Computed properties of Zn2VO4 (C2/m)

The starting structure is a calculated one from the Alexandria database (agm003462819).

How was it computed?
Structure relaxed by PBEsol in our DFT code. Also run on that structure: PBEsol+U (VASP; U = 4 eV on V d, U = 3.9 eV on Mn d, U = 5 eV on Zn d). Relaxed separately: the machine-learned potential MACE-MPA-0.

Computing times, on virtual CPUs of a shared AMD EPYC server
Method | k-points | One run
PBEsol (our DFT code) | 13×8×13 | 1.8 min on 1 CPU
PBEsol+U (VASP) | 13×8×13 | not given
rMS-RPBEl (VASP) | 13×8×13 | not given
HISS (our DFT code) | 12×8×12 | 67 s on 16 CPUs
HSE06 (our DFT code) | 12×8×12 | 58 s on 16 CPUs
MACE-MPA-0 | n/a | under 1 s on 1 CPU
PBEsol+DMFT (w2dynamics) | 12×8×12 | not given
One run is the wall time to compute the 7-atom cell from scratch, at fixed geometry with those k-points, plus any analysis of its bands, orbitals and charges, which differs between methods. DMFT's k-points and times are for primitive cells, which can have fewer atoms, and one run covers its bands and all the iterations of its loop.

Bulk Zn2VO4 was computed with parallel spins. At its relaxed geometry under PBEsol, the lower of two antiparallel starts ends within 15 meV per magnetic atom, so the true order is left open.

Where are the atoms?
The crystal is monoclinic (C2/m). Its primitive cell in POSCAR format:
Zn2VO4
1.0
0 3.0284 0
-1.68 0 4.7941
5.3861 -1.5142 -0.0106
O V Zn
4 1 2
Direct
0.142 0.3482 0.284
0.858 0.6518 0.716
0.4197 0.1253 0.8393
0.5803 0.8747 0.1607
0 0 0
0.3364 0.3935 0.6727
0.6636 0.6065 0.3273

What does the calculation predict?
Method | Band gap (eV) | Formation energy (eV/atom) | Spin moment per atom (μB) | Volume per atom (Å³)
PBEsol | 0.00 | −1.773 | 0.14 | 11.16
PBEsol+U | 1.97 | n/a | 0.14 | n/a
MACE-MPA-0 | n/a | n/a | n/a | 11.97

It has no band gap in PBEsol, and the states at the Fermi level are mainly V d. Local-orbital PBEsol in the program SIESTA has no result, as its relaxation didn't settle in 14 steps. r2SCAN in our DFT code has no result, as its relaxation didn't settle in 14 steps. Dynamical mean-field theory (PBEsol+DMFT in w2dynamics; U = 5.8 eV and J = 0.64 eV on V d; a static U of 8 eV on O p) describes the paramagnet at 600 K. Such results depend on U and J, and a gap is typically 0.6 eV off. The paramagnet is an insulator, whose states are 83% V d just below the gap and 85% just above. It has a gap of about 0.7 eV and unscreened d moments of up to 1.0 μB.

What is known of its stability?
At 0 K, PBEsol finds no imaginary vibration at the zone centre, though MACE-MPA-0 finds it unstable, with imaginary vibration in a supercell of 28 atoms (down to 48i cm⁻¹).